Relaxed structures: Sr2FeTaO6

A uniaxial stress strained Sr2FeTaO6 along [100]. Positive strain is tensile. Indices refer to the conventional cell of the ordered crystal (P4/mmm). The atoms and the rest of the lattice relaxed, so that the only stress is the imposed one.

Sr2FeTaO6 (P4/mmm), +0.5% uniaxial strain along [100], spin-polarized, relaxed in r2SCAN (VASP):
{"group": "Pmmm", "cell": {"a": 3.957, "b": 3.981, "c": 8.088}, "sites": [["Fe", "1h", 0.5, 0.5, 0.5], ["O", "1b", 0.5, 0, 0], ["O", "1d", 0.5, 0, 0.5], ["O", "1e", 0, 0.5, 0], ["O", "1g", 0, 0.5, 0.5], ["O", "2t", 0.5, 0.5, 0.2417], ["Sr", "2q", 0, 0, 0.2818], ["Ta", "1f", 0.5, 0.5, 0]]}

Sr2FeTaO6 (P4/mmm), +0.5% uniaxial strain along [100], spin-polarized, relaxed in PBEsol (VASP):
{"group": "Pmmm", "cell": {"a": 3.923, "b": 3.945, "c": 7.998}, "sites": [["Fe", "1h", 0.5, 0.5, 0.5], ["O", "1b", 0.5, 0, 0], ["O", "1d", 0.5, 0, 0.5], ["O", "1e", 0, 0.5, 0], ["O", "1g", 0, 0.5, 0.5], ["O", "2t", 0.5, 0.5, 0.2448], ["Sr", "2q", 0, 0, 0.2821], ["Ta", "1f", 0.5, 0.5, 0]]}

Sr2FeTaO6 (P4/mmm), +1% uniaxial strain along [100], spin-polarized, relaxed in r2SCAN (VASP):
{"group": "Pmmm", "cell": {"a": 3.954, "b": 4.001, "c": 8.076}, "sites": [["Fe", "1h", 0.5, 0.5, 0.5], ["O", "1b", 0.5, 0, 0], ["O", "1d", 0.5, 0, 0.5], ["O", "1e", 0, 0.5, 0], ["O", "1g", 0, 0.5, 0.5], ["O", "2t", 0.5, 0.5, 0.2419], ["Sr", "2q", 0, 0, 0.2818], ["Ta", "1f", 0.5, 0.5, 0]]}

Sr2FeTaO6 (P4/mmm), +1% uniaxial strain along [100], spin-polarized, relaxed in PBEsol (VASP):
{"group": "Pmmm", "cell": {"a": 3.92, "b": 3.965, "c": 7.982}, "sites": [["Fe", "1h", 0.5, 0.5, 0.5], ["O", "1b", 0.5, 0, 0], ["O", "1d", 0.5, 0, 0.5], ["O", "1e", 0, 0.5, 0], ["O", "1g", 0, 0.5, 0.5], ["O", "2t", 0.5, 0.5, 0.2451], ["Sr", "2q", 0, 0, 0.282], ["Ta", "1f", 0.5, 0.5, 0]]}

Sr2FeTaO6 (P4/mmm), +1.5% uniaxial strain along [100], spin-polarized, relaxed in r2SCAN (VASP):
{"group": "Pmmm", "cell": {"a": 3.951, "b": 4.02, "c": 8.064}, "sites": [["Fe", "1h", 0.5, 0.5, 0.5], ["O", "1b", 0.5, 0, 0], ["O", "1d", 0.5, 0, 0.5], ["O", "1e", 0, 0.5, 0], ["O", "1g", 0, 0.5, 0.5], ["O", "2t", 0.5, 0.5, 0.242], ["Sr", "2q", 0, 0, 0.2817], ["Ta", "1f", 0.5, 0.5, 0]]}

Sr2FeTaO6 (P4/mmm), +1.5% uniaxial strain along [100], spin-polarized, relaxed in PBEsol (VASP):
{"group": "Pmmm", "cell": {"a": 3.918, "b": 3.985, "c": 7.967}, "sites": [["Fe", "1h", 0.5, 0.5, 0.5], ["O", "1b", 0.5, 0, 0], ["O", "1d", 0.5, 0, 0.5], ["O", "1e", 0, 0.5, 0], ["O", "1g", 0, 0.5, 0.5], ["O", "2t", 0.5, 0.5, 0.2454], ["Sr", "2q", 0, 0, 0.282], ["Ta", "1f", 0.5, 0.5, 0]]}

Sr2FeTaO6 (P4/mmm), +1.5% uniaxial strain along [100], other dimensions held, spin-polarized, relaxed in r2SCAN (VASP):
{"group": "Pmmm", "cell": {"a": 3.961, "b": 4.02, "c": 8.1}, "sites": [["Fe", "1h", 0.5, 0.5, 0.5], ["O", "1b", 0.5, 0, 0], ["O", "1d", 0.5, 0, 0.5], ["O", "1e", 0, 0.5, 0], ["O", "1g", 0, 0.5, 0.5], ["O", "2t", 0.5, 0.5, 0.2415], ["Sr", "2q", 0, 0, 0.2819], ["Ta", "1f", 0.5, 0.5, 0]]}

Sr2FeTaO6 (P4/mmm), +1.5% uniaxial strain along [100], other dimensions held, spin-polarized, relaxed in PBEsol (VASP):
{"group": "Pmmm", "cell": {"a": 3.926, "b": 3.985, "c": 8.013}, "sites": [["Fe", "1h", 0.5, 0.5, 0.5], ["O", "1b", 0.5, 0, 0], ["O", "1d", 0.5, 0, 0.5], ["O", "1e", 0, 0.5, 0], ["O", "1g", 0, 0.5, 0.5], ["O", "2t", 0.5, 0.5, 0.2445], ["Sr", "2q", 0, 0, 0.2823], ["Ta", "1f", 0.5, 0.5, 0]]}
